Relaxed structures: SnSiC2

In SnSiC2, every Sn atom was replaced by Ge or Pb. Each began in the structure of SnSiC2, and the atoms and the lattice relaxed within its symmetry.

PbSiC2 (P-4m2), held on the lattice of SnSiC2, relaxed in PBE (VASP):
{"group": "P-4m2", "cell": {"a": 3.327, "c": 4.762}, "sites": [["C", "2g", 0, 0.5, 0.3054], ["Pb", "1a", 0, 0, 0], ["Si", "1c", 0.5, 0.5, 0.5]]}
